Relaxed structures from a DFT study of interstitial Cl in GaSb (F-43m)

They can include metastable forms and reference structures, such as a clean host or a free molecule. Learned potentials proposed many of the starting structures, and made any amorphous part.

A periodic cell (ClGa27Sb27, charge -1), relaxed in HSE06:
55
Lattice="9.157 0 -9.157 0 9.157 -9.157 9.157 9.157 0" pbc="T T T"
Ga 9.146 9.158 -18.297
Sb 13.722 13.752 -16.859
Sb 10.674 10.697 -16.771
Sb 16.77 16.795 -16.766
Ga 15.263 12.221 -15.262
Ga 12.202 9.153 -15.244
Ga 12.214 15.277 -15.227
Sb 10.673 7.647 -13.721
Sb 13.724 10.637 -13.724
Sb 7.629 10.699 -13.717
Sb 16.868 13.747 -13.725
Sb 10.584 13.755 -13.714
Cl 13.727 13.783 -13.718
Sb 13.72 16.924 -13.717
Ga 9.168 3.057 -12.195
Ga 12.197 6.114 -12.194
Ga 9.139 9.155 -12.18
Ga 15.246 9.154 -12.199
Ga 12.189 12.221 -12.182
Ga 15.224 15.263 -12.217
Sb 10.669 4.591 -10.668
Sb 7.615 7.633 -10.677
Sb 13.722 7.649 -10.67
Sb 4.573 10.7 -10.66
Sb 10.66 10.674 -10.662
Sb 16.776 10.694 -10.672
Sb 7.624 13.742 -10.658
Sb 10.676 16.795 -10.674
Sb 13.721 13.748 -10.576
Ga 12.197 3.06 -9.162
Ga 15.252 6.115 -9.17
Ga 6.112 9.155 -9.152
Ga 6.099 3.057 -9.122
Ga 3.035 6.114 -9.111
Ga 9.144 6.13 -9.145
Ga 12.18 9.158 -9.139
Ga 9.146 12.188 -9.145
Sb 7.623 4.591 -7.619
Sb 4.568 7.649 -7.618
Sb 10.67 7.639 -7.618
Sb 7.628 10.675 -7.631
Sb 13.72 10.696 -7.626
Sb 10.663 13.739 -7.626
Ga 6.1 0.053 -6.095
Ga 3.041 3.062 -6.095
Ga 9.131 3.063 -6.09
Ga 0.021 6.112 -6.095
Ga 6.097 6.117 -6.094
Ga 9.149 9.158 -6.111
Sb 4.568 4.591 -4.567
Sb 7.618 7.651 -4.567
Sb 10.662 10.697 -4.573
Ga 3.03 0.057 -3.028
Ga 6.098 3.064 -3.036
Ga 9.111 6.117 -3.032

A periodic cell (ClGa27Sb27, charge +1), relaxed in DD-RSH-CAM:
55
Lattice="9.157 0 -9.157 0 9.157 -9.157 9.157 9.157 0" pbc="T T T"
Sb 17.004 16.638 -16.996
Sb 13.738 13.707 -16.765
Sb 10.756 10.771 -16.67
Ga 12.221 15.269 -15.258
Ga 9.191 12.299 -15.187
Sb 14.055 16.782 -14.062
Sb 7.687 10.655 -13.777
Sb 10.698 7.589 -13.736
Sb 13.72 10.701 -13.717
Sb 16.773 13.707 -13.728
Sb 10.687 13.82 -13.646
Ga 6.107 6.123 -12.225
Ga 9.186 9.129 -12.224
Ga 6.069 12.08 -12.245
Ga 12.192 12.213 -12.186
Cl 11.899 16.581 -11.929
Sb 16.674 10.784 -10.765
Sb 10.692 4.571 -10.682
Sb 7.662 7.606 -10.703
Sb 13.742 7.588 -10.695
Sb 10.69 10.655 -10.684
Sb 7.522 13.546 -10.671
Sb 13.64 13.842 -10.694
Sb 4.588 10.625 -10.638
Sb 10.097 16.488 -10.113
Ga 9.147 0.39 -9.154
Ga 9.156 6.079 -9.152
Ga 6.124 9.071 -9.155
Ga 12.232 9.128 -9.18
Ga 15.182 12.313 -9.206
Ga 6.078 15.177 -9.19
Ga 9.145 12.127 -9.141
Ga 2.97 6.007 -8.954
Sb 10.709 7.603 -7.66
Sb 13.789 10.657 -7.692
Sb 7.632 4.555 -7.637
Sb 4.57 7.6 -7.605
Sb 7.618 10.611 -7.613
Sb 10.677 13.549 -7.526
Ga 6.399 0.022 -6.395
Ga 6.098 6.045 -6.1
Ga 3.075 9.12 -6.067
Ga 9.159 9.063 -6.121
Ga 12.255 12.079 -6.076
Ga 6.114 12.167 -6.104
Ga 9.2 15.173 -6.071
Sb 4.58 4.509 -4.579
Sb 7.602 7.597 -4.569
Sb 10.644 10.625 -4.597
Ga 3.526 0.279 -3.525
Ga 0.028 3.061 -3.058
Ga 3.071 6.056 -3.065
Ga 6.073 9.121 -3.071
Ga 8.95 5.989 -2.981
Ga 3.059 3.058 -0.01

A periodic cell (ClGa27Sb27, charge -1), relaxed in DD-RSH-CAM:
55
Lattice="9.157 0 -9.157 0 9.157 -9.157 9.157 9.157 0" pbc="T T T"
Ga 9.141 9.156 -18.293
Sb 10.673 10.694 -16.772
Sb 13.716 13.756 -16.849
Sb 16.768 16.788 -16.761
Ga 15.263 12.228 -15.266
Ga 12.205 9.159 -15.243
Ga 12.217 15.282 -15.22
Sb 10.673 7.647 -13.723
Sb 7.633 10.697 -13.714
Sb 13.723 10.652 -13.722
Sb 16.855 13.748 -13.719
Sb 10.588 13.752 -13.717
Cl 13.727 13.784 -13.721
Sb 13.724 16.931 -13.718
Ga 9.166 3.057 -12.199
Ga 12.195 6.117 -12.192
Ga 9.139 9.152 -12.177
Ga 15.242 9.16 -12.202
Ga 12.191 12.226 -12.184
Ga 15.216 15.264 -12.221
Sb 10.67 4.586 -10.667
Sb 7.608 7.624 -10.684
Sb 13.724 7.648 -10.669
Sb 4.575 10.697 -10.66
Sb 10.664 10.672 -10.667
Sb 16.777 10.691 -10.671
Sb 7.629 13.74 -10.654
Sb 10.678 16.792 -10.673
Sb 13.728 13.743 -10.576
Ga 12.2 3.061 -9.159
Ga 15.249 6.113 -9.169
Ga 6.115 9.154 -9.155
Ga 6.101 3.057 -9.12
Ga 3.037 6.111 -9.113
Ga 9.146 6.135 -9.149
Ga 12.176 9.157 -9.141
Ga 9.147 12.183 -9.148
Sb 7.627 4.593 -7.619
Sb 10.676 7.631 -7.613
Sb 4.569 7.651 -7.621
Sb 7.624 10.676 -7.626
Sb 13.719 10.692 -7.63
Sb 10.659 13.736 -7.63
Ga 6.101 0.058 -6.095
Ga 3.041 3.063 -6.101
Ga 9.132 3.064 -6.09
Ga 0.019 6.107 -6.091
Ga 6.095 6.12 -6.094
Ga 9.15 9.158 -6.114
Sb 4.567 4.59 -4.566
Sb 7.62 7.652 -4.565
Sb 10.663 10.695 -4.576
Ga 3.027 0.061 -3.028
Ga 6.1 3.067 -3.036
Ga 9.111 6.117 -3.032
